Relaxed structures: MgCdZn6S8

In MgCdZn6S8, every Mg atom was replaced by Be or Ca. Each began in the structure of MgCdZn6S8, and the atoms and the lattice relaxed within its symmetry.

MgCdZn6S8 (P-42m), relaxed in PBE+D3(BJ) (SIESTA):
{"group": "P-42m", "cell": {"a": 5.508, "c": 10.986}, "sites": [["Cd", "1c", 0, 0, 0.5], ["Mg", "1a", 0, 0, 0], ["S", "4n", 0.2551, 0.2551, 0.8736], ["S", "4n", 0.2623, 0.2623, 0.3678], ["Zn", "1b", 0.5, 0.5, 0.5], ["Zn", "1d", 0.5, 0.5, 0], ["Zn", "4m", 0, 0.5, 0.2475]]}

CaCdZn6S8 (P-42m), relaxed in PBE+D3(BJ) (SIESTA):
{"group": "P-42m", "cell": {"a": 5.575, "c": 11.153}, "sites": [["Ca", "1a", 0, 0, 0], ["Cd", "1c", 0, 0, 0.5], ["S", "4n", 0.2608, 0.2608, 0.3717], ["S", "4n", 0.2702, 0.2702, 0.8626], ["Zn", "1b", 0.5, 0.5, 0.5], ["Zn", "1d", 0.5, 0.5, 0], ["Zn", "4m", 0, 0.5, 0.2545]]}
